Monoclinic C28H10F8Te4 from first principles

This crystal was modelled from C28H10F8S4 (P21/c) by replacing S by Te.

VASP relaxed the cell in HSE06+D3, with PBE PAW potentials (H, C, F, Te_GW), a 520 eV cutoff, Gaussian smearing of 0.02 eV, 25% exact exchange screened at 0.2 1/Å, and energies, forces and stresses corrected to twice the k-points along each axis by r2SCAN's change. A copy was also relaxed with r2SCAN+D3(BJ) (our DFT code).

Computing times, on virtual CPUs of a shared AMD EPYC server
Method | k-points | One run
HSE06+D3 (VASP) | 3×3×1 | not given
r2SCAN+D3(BJ) (our DFT code) | 4×5×1 | 2.4 min on 6 CPUs
MS-B86bl (VASP) | 4×5×1 | not given
r2SCAN+D3(BJ)+SOC (our DFT code) | 4×5×1 | 1.9 min on 16 CPUs
PBE0-1/3 (our DFT code) | 2×3×1 | 1.7 min on 8 CPUs
One run is the wall time to compute the 100-atom cell from scratch, at fixed geometry with those k-points, plus any analysis of its bands, orbitals and charges, which differs between methods. Semilocal runs correct the energies, forces and stresses of HSE06+D3 (VASP) for a coarse k-mesh, and a single run's time leaves them out.

Spin-orbit coupling is left out of the properties listed below, though the crystal holds Te. The formation energy's elemental references include diamond-cubic C. HSE06+D3 (VASP): In tests on layered crystals, this functional mostly had a layer's own lattice within 1%, but put the layers 2 to 3% too far apart. The HSE06+D3 k-mesh is coarse, which can put its gap about 0.05 eV off.

The crystal is monoclinic (P21/c). Its primitive cell in POSCAR format:
C28H10F8Te4
1.0
6.4343 0 0.2495
0 5.2936 0
-4.5412 0 37.566
H C F Te
20 56 16 8
Direct
0.2167 0.985 0.0372
0.7833 0.485 0.4628
0.7833 0.015 0.9628
0.2167 0.515 0.5372
0.2667 0.3005 0.0851
0.7333 0.8005 0.4149
0.7333 0.6995 0.9149
0.2667 0.1995 0.5851
0.0806 0.3391 0.1572
0.9194 0.8391 0.3428
0.9194 0.6609 0.8428
0.0806 0.1609 0.6572
0.1228 0.6653 0.2048
0.8772 0.1653 0.2952
0.8772 0.3347 0.7952
0.1228 0.8347 0.7048
0.8376 0.6957 0.2474
0.1624 0.1957 0.2526
0.1624 0.3043 0.7526
0.8376 0.8043 0.7474
0.5032 0.0809 0.0151
0.4968 0.5809 0.4849
0.4968 0.9191 0.9849
0.5032 0.4191 0.5151
0.3557 0.1021 0.0392
0.6443 0.6021 0.4608
0.6443 0.8979 0.9608
0.3557 0.3979 0.5392
0.3843 0.2808 0.0666
0.6157 0.7808 0.4334
0.6157 0.7192 0.9334
0.3843 0.2192 0.5666
0.5616 0.4272 0.069
0.4384 0.9272 0.431
0.4384 0.5728 0.931
0.5616 0.0728 0.569
0.6162 0.621 0.0951
0.3838 0.121 0.4049
0.3838 0.379 0.9049
0.6162 0.879 0.5951
0.4905 0.6939 0.1219
0.5095 0.1939 0.3781
0.5095 0.3061 0.8781
0.4905 0.8061 0.6219
0.546 0.8799 0.1462
0.454 0.3799 0.3538
0.454 0.1201 0.8538
0.546 0.6201 0.6462
0.7323 0.0162 0.1472
0.2677 0.5162 0.3528
0.2677 0.9838 0.8528
0.7323 0.4838 0.6472
0.8579 0.9437 0.1204
0.1421 0.4437 0.3796
0.1421 0.0563 0.8796
0.8579 0.5563 0.6204
0.8025 0.7577 0.0961
0.1975 0.2577 0.4039
0.1975 0.2423 0.9039
0.8025 0.7423 0.5961
0.7866 0.2112 0.1732
0.2134 0.7112 0.3268
0.2134 0.7888 0.8268
0.7866 0.2888 0.6732
0.9623 0.359 0.1755
0.0377 0.859 0.3245
0.0377 0.641 0.8245
0.9623 0.141 0.6755
0.9871 0.5436 0.2027
0.0129 0.0436 0.2973
0.0129 0.4564 0.7973
0.9871 0.9564 0.7027
0.8363 0.5636 0.2256
0.1637 0.0636 0.2744
0.1637 0.4364 0.7744
0.8363 0.9364 0.7256
0.306 0.5821 0.125
0.694 0.0821 0.375
0.694 0.4179 0.875
0.306 0.9179 0.625
0.4084 0.9307 0.1703
0.5916 0.4307 0.3297
0.5916 0.0693 0.8297
0.4084 0.5693 0.6703
0.0418 0.0567 0.1172
0.9582 0.5567 0.3828
0.9582 0.9433 0.8828
0.0418 0.4433 0.6172
0.9395 0.7075 0.0719
0.0605 0.2075 0.4281
0.0605 0.2925 0.9281
0.9395 0.7925 0.5719
0.7445 0.3292 0.0284
0.2555 0.8292 0.4716
0.2555 0.6708 0.9716
0.7445 0.1708 0.5284
0.6007 0.3139 0.2134
0.3993 0.8139 0.2866
0.3993 0.6861 0.7866
0.6007 0.1861 0.7134

Property | Method and value
Band gap (eV) | HSE06+D3 gives 1.85, r2SCAN+D3(BJ) gives 1.40
Formation energy (eV/atom) | r2SCAN+D3(BJ) gives −0.193
Volume per atom (Å³) | HSE06+D3 gives 12.86, r2SCAN+D3(BJ) gives 12.35
Harmonic-mean electron mass (m_e) | HSE06+D3 gives 2.490, r2SCAN+D3(BJ) gives 3.027

In HSE06+D3 the gap is indirect; the valence edge is mainly C p. PBE0-1/3 typically makes a semiconductor's gap 1.1 eV too wide. The hybrid PBE0-1/3 in our DFT code disagrees on the band gap, giving 2.86 eV.

At 0 K, rVV10 in our DFT code finds no imaginary vibration at the zone centre.